Crystal record: MgZn7S8 (Pm)

This crystal was modelled from MgZn7O8 (Pm; itself made from ZnO by substitution) by replacing O by S.

Structure relaxed by PBEsol in the program VASP. Also run on that structure: the hybrid HSE06@PBE (GPAW). Relaxed separately: the machine-learned potential SevenNet-l3i5.

Computing times, on virtual CPUs of a shared server
Method | k-points | One run
PBEsol (VASP) | 4×6×2 | not given
HSE06@PBE (GPAW) | 2×3×1 | 3.9 min on 6 CPUs
SevenNet-l3i5 | n/a | 1.2 s on 1 CPU
One run is the wall time to compute the 16-atom cell from scratch, at fixed geometry with those k-points, plus any analysis of its bands, orbitals and charges, which differs between methods.

The formation energy's elemental references include the S8 molecule.

Band gap (eV): PBEsol gives 2.22, HSE06@PBE gives 3.52
Formation energy (eV/atom): PBEsol gives −0.882, SevenNet-l3i5 gives −0.883
Volume per atom (Å³): PBEsol gives 19.67, SevenNet-l3i5 gives 20.62
Bulk modulus (GPa): SevenNet-l3i5 gives 66
Harmonic-mean electron mass (m_e): PBEsol gives 0.180
Harmonic-mean hole mass (m_e): PBEsol gives 0.45

In PBEsol the gap is direct; the valence edge is mainly S p and Zn d; the conduction edge is mainly S s and Zn s.

At 0 K, SevenNet-l3i5 finds no imaginary vibration in a supercell of 64 atoms.

The crystal is monoclinic (Pm). Its primitive cell in extended XYZ format, in Å:
16
Lattice="6.6041 0 0.001 0 3.8102 0 0.0019 0 12.5051" pbc="T T T"
S 1.037 1.905 5.408
S 2.213 0 2.351
S 1.098 1.905 11.771
S 2.201 0 8.705
S 4.465 0 5.46
S 5.493 1.905 2.34
S 4.409 0 11.744
S 5.509 1.905 8.614
Mg 2.196 0 6.275
Zn 1.088 1.905 3.091
Zn 2.208 0 0.02
Zn 1.091 1.905 9.446
Zn 4.416 0 3.132
Zn 5.497 1.905 0.018
Zn 4.417 0 9.415
Zn 5.509 1.905 6.272